Relaxed structures: Sc4PdPt17Bi2

A second Pd atom was put on Pt sites at different distances from the first, in Pd-doped Sc2Pt9Bi. All runs used one cell of 24 atoms, in which the atoms and the lattice relaxed.

Sc4PdPt17Bi2 (I4mm), relaxed in r2SCAN:
{"group": "I4mm", "cell": {"a": 5.672, "c": 24.407}, "sites": [["Bi", "4b", 0, 0.5, 0.0005], ["Pd", "2a", 0, 0, 0.1688], ["Pt", "2a", 0, 0, 0.0006], ["Pt", "2a", 0, 0, 0.3309], ["Pt", "2a", 0, 0, 0.4981], ["Pt", "2a", 0, 0, 0.6687], ["Pt", "2a", 0, 0, 0.8316], ["Pt", "8c", 0.2498, 0.2498, 0.9109], ["Pt", "8c", 0.2499, 0.2499, 0.589], ["Pt", "8c", 0.25, 0.25, 0.2501], ["Sc", "4b", 0, 0.5, 0.1703], ["Sc", "4b", 0, 0.5, 0.3297]]}

Sc4PdPt17Bi2 (I4mm), relaxed in PBEsol:
{"group": "I4mm", "cell": {"a": 5.639, "c": 24.209}, "sites": [["Bi", "4b", 0, 0.5, 0.0004], ["Pd", "2a", 0, 0, 0.1689], ["Pt", "2a", 0, 0, 0.0004], ["Pt", "2a", 0, 0, 0.3309], ["Pt", "2a", 0, 0, 0.4986], ["Pt", "2a", 0, 0, 0.6687], ["Pt", "2a", 0, 0, 0.8315], ["Pt", "8c", 0.2498, 0.2498, 0.911], ["Pt", "8c", 0.2499, 0.2499, 0.2501], ["Pt", "8c", 0.25, 0.25, 0.0889], ["Sc", "4b", 0, 0.5, 0.1703], ["Sc", "4b", 0, 0.5, 0.3297]]}

Sc2PdPt8Bi (Cm), close pair, relaxed in r2SCAN:
{"group": "Cm", "cell": {"a": 8.025, "b": 8.019, "c": 12.83, "beta": 108.18}, "sites": [["Bi", "4b", 0.2507, 0.2541, 0.0032], ["Pd", "2a", 0.1695, 0.5, 0.337], ["Pd", "2a", 0.3369, 0.5, 0.174], ["Pt", "2a", 0.001, 0.5, 0.5012], ["Pt", "2a", 0.0024, 0, 0.9951], ["Pt", "2a", 0.1607, 0, 0.821], ["Pt", "2a", 0.1612, 0.5, 0.8226], ["Pt", "2a", 0.1683, 0, 0.3369], ["Pt", "2a", 0.3315, 0.5, 0.662], ["Pt", "2a", 0.3319, 0, 0.6634], ["Pt", "2a", 0.3396, 0, 0.179], ["Pt", "2a", 0.4927, 0, 0.9995], ["Pt", "2a", 0.5, 0.5, 0.4994], ["Pt", "4b", 0.0891, 0.2495, 0.1783], ["Pt", "4b", 0.2503, 0.2501, 0.4999], ["Pt", "4b", 0.4112, 0.2498, 0.8224], ["Sc", "4b", 0.0801, 0.2496, 0.6599], ["Sc", "4b", 0.4208, 0.2493, 0.3408]]}

Sc2PdPt8Bi (Cm), close pair, relaxed in PBEsol:
{"group": "Cm", "cell": {"a": 7.978, "b": 7.972, "c": 12.73, "beta": 108.24}, "sites": [["Bi", "4b", 0.2508, 0.2548, 0.0028], ["Pd", "2a", 0.1692, 0.5, 0.3371], ["Pd", "2a", 0.3369, 0.5, 0.1741], ["Pt", "2a", 0.0008, 0.5, 0.501], ["Pt", "2a", 0.0038, 0, 0.9963], ["Pt", "2a", 0.1609, 0, 0.8214], ["Pt", "2a", 0.1613, 0.5, 0.8227], ["Pt", "2a", 0.1684, 0, 0.3369], ["Pt", "2a", 0.3313, 0.5, 0.6621], ["Pt", "2a", 0.3318, 0, 0.6632], ["Pt", "2a", 0.3395, 0, 0.1788], ["Pt", "2a", 0.4927, 0, 0.9995], ["Pt", "2a", 0.4999, 0.5, 0.4995], ["Pt", "4b", 0.0889, 0.2498, 0.1781], ["Pt", "4b", 0.2501, 0.2501, 0.4999], ["Pt", "4b", 0.4113, 0.2498, 0.8226], ["Sc", "4b", 0.08, 0.2496, 0.6598], ["Sc", "4b", 0.4205, 0.2496, 0.3405]]}

Sc2PdPt8Bi (I4/mmm), middle pair, relaxed in r2SCAN:
{"group": "I4/mmm", "cell": {"a": 5.666, "c": 24.452}, "sites": [["Bi", "4d", 0, 0.5, 0.25], ["Pd", "4e", 0, 0, 0.4191], ["Pt", "4e", 0, 0, 0.0818], ["Pt", "4e", 0, 0, 0.2525], ["Pt", "8h", 0.2499, 0.2499, 0.5], ["Pt", "16m", 0.2496, 0.2496, 0.161], ["Sc", "8g", 0, 0.5, 0.0796]]}

Sc2PdPt8Bi (I4/mmm), middle pair, relaxed in PBEsol:
{"group": "I4/mmm", "cell": {"a": 5.634, "c": 24.237}, "sites": [["Bi", "4d", 0, 0.5, 0.25], ["Pd", "4e", 0, 0, 0.4191], ["Pt", "4e", 0, 0, 0.0817], ["Pt", "4e", 0, 0, 0.2519], ["Pt", "8h", 0.2498, 0.2498, 0.5], ["Pt", "16m", 0.2498, 0.2498, 0.1611], ["Sc", "8g", 0, 0.5, 0.0797]]}

Sc2PdPt8Bi (I4/mmm), far pair, relaxed in r2SCAN:
{"group": "I4/mmm", "cell": {"a": 5.667, "c": 24.433}, "sites": [["Bi", "4c", 0, 0.5, 0], ["Pd", "4e", 0, 0, 0.1683], ["Pt", "2a", 0, 0, 0], ["Pt", "2b", 0, 0, 0.5], ["Pt", "4e", 0, 0, 0.3311], ["Pt", "8f", 0.25, 0.25, 0.25], ["Pt", "16m", 0.2499, 0.2499, 0.089], ["Sc", "8g", 0, 0.5, 0.1703]]}

Sc2PdPt8Bi (I4/mmm), far pair, relaxed in PBEsol:
{"group": "I4/mmm", "cell": {"a": 5.635, "c": 24.224}, "sites": [["Bi", "4c", 0, 0.5, 0], ["Pd", "4e", 0, 0, 0.1684], ["Pt", "2a", 0, 0, 0], ["Pt", "2b", 0, 0, 0.5], ["Pt", "4e", 0, 0, 0.3311], ["Pt", "8f", 0.25, 0.25, 0.25], ["Pt", "16m", 0.2498, 0.2498, 0.0889], ["Sc", "8g", 0, 0.5, 0.1703]]}
